Relaxed structures: MgGeO3

Biaxial strain was applied to MgGeO3 in the (100) plane. Positive strain is tensile. The atoms and the rest of the lattice relaxed, so that the only stress is the imposed one.

MgGeO3 (Cmcm), relaxed in TPSS (VASP):
{"group": "Cmcm", "cell": {"a": 2.845, "b": 9.434, "c": 7.003}, "sites": [["Ge", "4a", 0, 0, 0], ["Mg", "4c", 0, 0.2601, 0.75], ["O", "4c", 0, 0.0847, 0.25], ["O", "8f", 0, 0.3674, 0.06]]}

MgGeO3 (Cmcm), -1% biaxial strain in the (100) plane, relaxed in TPSS (VASP):
{"group": "Cmcm", "cell": {"a": 2.852, "b": 9.339, "c": 6.933}, "sites": [["Ge", "4a", 0, 0, 0], ["Mg", "4c", 0, 0.2596, 0.75], ["O", "4c", 0, 0.085, 0.25], ["O", "8f", 0, 0.3666, 0.06]]}

MgGeO3 (Cmcm), -0.5% biaxial strain in the (100) plane, relaxed in r2SCAN (our DFT code):
{"group": "Cmcm", "cell": {"a": 2.813, "b": 9.295, "c": 6.896}, "sites": [["Ge", "4a", 0, 0, 0], ["Mg", "4c", 0, 0.2597, 0.75], ["O", "4c", 0, 0.0831, 0.25], ["O", "8f", 0, 0.3686, 0.0599]]}

MgGeO3 (Cmcm), -0.5% biaxial strain in the (100) plane, relaxed in PBEsol (our DFT code):
{"group": "Cmcm", "cell": {"a": 2.824, "b": 9.323, "c": 6.91}, "sites": [["Ge", "4a", 0, 0, 0], ["Mg", "4c", 0, 0.2599, 0.75], ["O", "4c", 0, 0.0834, 0.25], ["O", "8f", 0, 0.3678, 0.0594]]}

MgGeO3 (Cmcm), -0.5% biaxial strain in the (100) plane, relaxed in TPSS (VASP):
{"group": "Cmcm", "cell": {"a": 2.848, "b": 9.386, "c": 6.968}, "sites": [["Ge", "4a", 0, 0, 0], ["Mg", "4c", 0, 0.2598, 0.75], ["O", "4c", 0, 0.0848, 0.25], ["O", "8f", 0, 0.367, 0.06]]}

MgGeO3 (Cmcm), +0.5% biaxial strain in the (100) plane, relaxed in r2SCAN (our DFT code):
{"group": "Cmcm", "cell": {"a": 2.806, "b": 9.388, "c": 6.965}, "sites": [["Ge", "4a", 0, 0, 0], ["Mg", "4c", 0, 0.2602, 0.75], ["O", "4c", 0, 0.0832, 0.25], ["O", "8f", 0, 0.3696, 0.06]]}

MgGeO3 (Cmcm), +0.5% biaxial strain in the (100) plane, relaxed in PBEsol (our DFT code):
{"group": "Cmcm", "cell": {"a": 2.817, "b": 9.416, "c": 6.98}, "sites": [["Ge", "4a", 0, 0, 0], ["Mg", "4c", 0, 0.2605, 0.75], ["O", "4c", 0, 0.0834, 0.25], ["O", "8f", 0, 0.3687, 0.0594]]}

MgGeO3 (Cmcm), +0.5% biaxial strain in the (100) plane, relaxed in TPSS (VASP):
{"group": "Cmcm", "cell": {"a": 2.842, "b": 9.481, "c": 7.038}, "sites": [["Ge", "4a", 0, 0, 0], ["Mg", "4c", 0, 0.2605, 0.75], ["O", "4c", 0, 0.0847, 0.25], ["O", "8f", 0, 0.3679, 0.06]]}

MgGeO3 (Cmcm), +1% biaxial strain in the (100) plane, relaxed in TPSS (VASP):
{"group": "Cmcm", "cell": {"a": 2.839, "b": 9.528, "c": 7.073}, "sites": [["Ge", "4a", 0, 0, 0], ["Mg", "4c", 0, 0.2608, 0.75], ["O", "4c", 0, 0.0846, 0.25], ["O", "8f", 0, 0.3683, 0.06]]}

MgGeO3 (Cmcm), +1% biaxial strain in the (100) plane, other dimensions held, relaxed in r2SCAN (our DFT code):
{"group": "Cmcm", "cell": {"a": 2.809, "b": 9.435, "c": 7.0}, "sites": [["Ge", "4a", 0, 0, 0], ["Mg", "4c", 0, 0.2608, 0.75], ["O", "4c", 0, 0.0832, 0.25], ["O", "8f", 0, 0.3701, 0.0598]]}

MgGeO3 (Cmcm), +1% biaxial strain in the (100) plane, other dimensions held, relaxed in PBEsol (our DFT code):
{"group": "Cmcm", "cell": {"a": 2.82, "b": 9.463, "c": 7.015}, "sites": [["Ge", "4a", 0, 0, 0], ["Mg", "4c", 0, 0.2611, 0.75], ["O", "4c", 0, 0.0834, 0.25], ["O", "8f", 0, 0.3692, 0.0593]]}

MgGeO3 (Cmcm), +1% biaxial strain in the (100) plane, other dimensions held, relaxed in TPSS (VASP):
{"group": "Cmcm", "cell": {"a": 2.845, "b": 9.528, "c": 7.073}, "sites": [["Ge", "4a", 0, 0, 0], ["Mg", "4c", 0, 0.2611, 0.75], ["O", "4c", 0, 0.0846, 0.25], ["O", "8f", 0, 0.3684, 0.0598]]}
